Relaxed structures: Ga2AlAsSb2

One point defect at a time was put into Ga2AlAsSb2: Sb-on-Al antisite; Ga vacancy (next to 2 As and 2 Sb); As-on-Sb antisite (next to 4 Ga). The perfect cell has 30 atoms. Its lattice was held, and the atoms relaxed.

A neutral Sb-on-Al antisite in Ga2AlAsSb2 (Imm2), 30-atom cell, relaxed in PBEsol (VASP):
30
Lattice="4.2386 8.4671 0 8.4772 -4.2335 0 2.1193 -6.3503 -8.9235" pbc="T T T"
Ga 6.362 -6.307 -8.795
Ga 10.624 -6.311 -8.817
Ga 10.569 -2.156 -8.817
Ga 6.358 -2.117 -8.76
Ga 6.354 2.074 -8.795
As 4.239 -6.35 -7.462
As 8.499 -6.005 -7.546
As 12.694 -2.462 -7.546
As 4.232 -2.212 -7.438
As 8.484 -2.022 -7.438
Sb 12.716 0 -6.231
Al 4.233 -4.288 -6.112
Al 8.488 -4.064 -6.076
Al 4.228 -0.169 -6.076
Al 8.483 0.055 -6.112
Sb 6.352 -4.202 -4.537
Sb 10.596 -4.234 -4.493
Sb 6.364 -0.032 -4.537
Sb 10.515 0.007 -4.415
Sb 6.439 4.226 -4.415
Ga 6.358 -2.117 -2.955
Ga 6.333 2.047 -2.962
Ga 10.621 2.187 -2.962
Ga 2.128 -2.087 -2.908
Ga 10.588 -2.146 -2.908
Sb 8.477 2.117 -1.47
Sb 4.268 -2.106 -1.38
Sb 8.448 -2.128 -1.38
Sb 4.24 2.139 -1.408
Sb 4.238 6.328 -1.408

A neutral Ga vacancy (next to 2 As and 2 Sb) in Ga2AlAsSb2 (Imm2), 30-atom cell, relaxed in PBEsol (VASP):
29
Lattice="4.2386 8.4671 0 8.4772 -4.2335 0 2.1193 -6.3503 -8.9235" pbc="T T T"
Ga 10.602 -6.521 -8.808
Ga 6.352 -1.946 -8.808
Ga 6.387 -6.325 -8.748
Ga 10.567 -2.142 -8.748
As 4.207 -6.334 -7.593
As 12.747 -2.133 -7.593
As 8.507 -6.401 -7.419
As 4.239 -2.117 -7.448
As 8.447 -2.067 -7.419
Al 4.226 -4.283 -6.17
Al 4.251 0.049 -6.17
Al 8.477 -4.234 -6.121
Al 12.692 -0.104 -6.127
Al 8.501 0.104 -6.127
Sb 6.339 -4.27 -4.543
Sb 10.616 -4.197 -4.543
Sb 6.369 -0.026 -4.525
Sb 6.347 4.259 -4.525
Sb 10.596 0 -4.446
Ga 6.358 2.117 -3
Ga 6.407 -2.176 -2.945
Ga 2.07 -2.058 -2.945
Ga 10.541 -2.144 -2.896
Ga 10.652 2.144 -2.896
Sb 4.239 -2.117 -1.441
Sb 8.461 2.037 -1.417
Sb 4.255 2.196 -1.417
Sb 8.466 -2.577 -1.264
Sb 4.25 6.81 -1.264

A neutral As-on-Sb antisite (next to 4 Ga) in Ga2AlAsSb2 (Imm2), 30-atom cell, relaxed in PBEsol (VASP):
30
Lattice="4.2386 8.4671 0 8.4772 -4.2335 0 2.1193 -6.3503 -8.9235" pbc="T T T"
Ga 6.366 -2.018 -8.87
Ga 6.349 2.018 -8.87
Ga 10.596 -6.376 -8.789
Ga 6.359 -6.325 -8.789
Ga 10.596 -2.117 -8.798
As 4.214 -6.353 -7.457
As 4.263 -2.114 -7.457
As 8.469 -2.085 -7.454
As 12.724 -2.148 -7.454
As 8.477 -6.35 -7.426
Al 4.239 -4.234 -6.095
Al 8.464 -4.212 -6.106
Al 4.22 -0.019 -6.086
Al 8.496 0.019 -6.086
Al 12.729 -0.021 -6.106
Sb 6.364 -4.266 -4.498
Sb 10.568 -4.251 -4.498
Sb 6.358 0 -4.53
Sb 10.625 0.017 -4.498
Sb 6.352 4.266 -4.498
Ga 6.326 -2.119 -2.981
Ga 10.596 -2.117 -2.97
Ga 6.39 2.119 -2.981
Ga 2 -2.11 -2.881
Ga 10.716 2.11 -2.881
Sb 8.458 -2.152 -1.431
Sb 4.199 -2.101 -1.419
Sb 8.517 2.101 -1.419
Sb 4.258 2.152 -1.431
As 4.239 6.35 -1.405
